Relaxed structures: Ru2P

Films of Ru2P with (111) faces were cut to different thicknesses. Each has the bulk's composition, and bare surfaces. The in-plane lattice was held at the bulk's, and all atoms relaxed.

Ru2P (Fm-3m), relaxed in r2SCAN (VASP):
{"group": "Fm-3m", "cell": {"a": 5.512}, "sites": [["P", "4a", 0, 0, 0], ["Ru", "8c", 0.25, 0.25, 0.25]]}

The (111) surface of Ru2P (Fm-3m), 6.3 Å film, relaxed in r2SCAN (VASP):
6
Lattice="3.8979 0 0 -1.9489 3.3757 0 0 0 17.7537" pbc="T T F"
Ru 0 0 6.565
P 0 2.25 7.307
Ru 1.949 1.125 8.084
Ru 0 2.25 9.67
P 1.949 1.125 10.447
Ru 0 0 11.189

The (111) surface of Ru2P (Fm-3m), 6.3 Å film, relaxed in PBEsol (VASP):
6
Lattice="3.8817 0 0 -1.9409 3.3617 0 0 0 17.7537" pbc="T T F"
Ru 0 0 6.594
P 0 2.241 7.298
Ru 1.941 1.121 8.098
Ru 0 2.241 9.655
P 1.941 1.121 10.456
Ru 0 0 11.16

The (111) surface of Ru2P (Fm-3m), 9.5 Å film, relaxed in r2SCAN (VASP):
9
Lattice="3.8979 0 0 -1.9489 3.3757 0 0 0 20.9229" pbc="T T F"
Ru 0 0 6.577
P 0 2.25 7.307
Ru 1.949 1.125 8.095
Ru 0 2.25 9.691
P 1.949 1.125 10.461
Ru 0 0 11.232
Ru 1.949 1.125 12.828
P 0 0 13.615
Ru 0 2.25 14.346

The (111) surface of Ru2P (Fm-3m), 9.5 Å film, relaxed in PBEsol (VASP):
9
Lattice="3.8817 0 0 -1.9409 3.3617 0 0 0 20.9229" pbc="T T F"
Ru 0 0 6.608
P 0 2.241 7.309
Ru 1.941 1.121 8.105
Ru 0 2.241 9.69
P 1.941 1.121 10.461
Ru 0 0 11.233
Ru 1.941 1.121 12.817
P 0 0 13.614
Ru 0 2.241 14.315

The (111) surface of Ru2P (Fm-3m), 12.7 Å film, relaxed in r2SCAN (VASP):
12
Lattice="3.8979 0 0 -1.9489 3.3757 0 0 0 24.092" pbc="T T F"
Ru 0 0 6.572
P 0 2.25 7.312
Ru 1.949 1.125 8.088
Ru 0 2.25 9.685
P 1.949 1.125 10.457
Ru 0 0 11.237
Ru 1.949 1.125 12.855
P 0 0 13.635
Ru 0 2.25 14.407
Ru 0 0 16.004
P 0 2.25 16.78
Ru 1.949 1.125 17.52

The (111) surface of Ru2P (Fm-3m), 12.7 Å film, relaxed in PBEsol (VASP):
12
Lattice="3.8817 0 0 -1.9409 3.3617 0 0 0 24.092" pbc="T T F"
Ru 0 0 6.607
P 0 2.241 7.319
Ru 1.941 1.121 8.108
Ru 0 2.241 9.685
P 1.941 1.121 10.471
Ru 0 0 11.235
Ru 1.941 1.121 12.857
P 0 0 13.621
Ru 0 2.241 14.407
Ru 0 0 15.984
P 0 2.241 16.773
Ru 1.941 1.121 17.485

The (111) surface of Ru2P (Fm-3m), 15.8 Å film, relaxed in r2SCAN (VASP):
15
Lattice="3.8979 0 0 -1.9489 3.3757 0 0 0 27.2611" pbc="T T F"
Ru 0 0 6.554
P 0 2.25 7.299
Ru 1.949 1.125 8.084
Ru 0 2.25 9.675
P 1.949 1.125 10.449
Ru 0 0 11.235
Ru 1.949 1.125 12.838
P 0 0 13.631
Ru 0 2.25 14.423
Ru 0 0 16.026
P 0 2.25 16.812
Ru 1.949 1.125 17.586
Ru 0 2.25 19.178
P 1.949 1.125 19.963
Ru 0 0 20.707

The (111) surface of Ru2P (Fm-3m), 15.8 Å film, relaxed in PBEsol (VASP):
15
Lattice="3.8817 0 0 -1.9409 3.3617 0 0 0 27.2611" pbc="T T F"
Ru 0 0 6.595
P 0 2.241 7.312
Ru 1.941 1.121 8.108
Ru 0 2.241 9.683
P 1.941 1.121 10.466
Ru 0 0 11.242
Ru 1.941 1.121 12.842
P 0 0 13.631
Ru 0 2.241 14.419
Ru 0 0 16.019
P 0 2.241 16.795
Ru 1.941 1.121 17.579
Ru 0 2.241 19.153
P 1.941 1.121 19.949
Ru 0 0 20.666
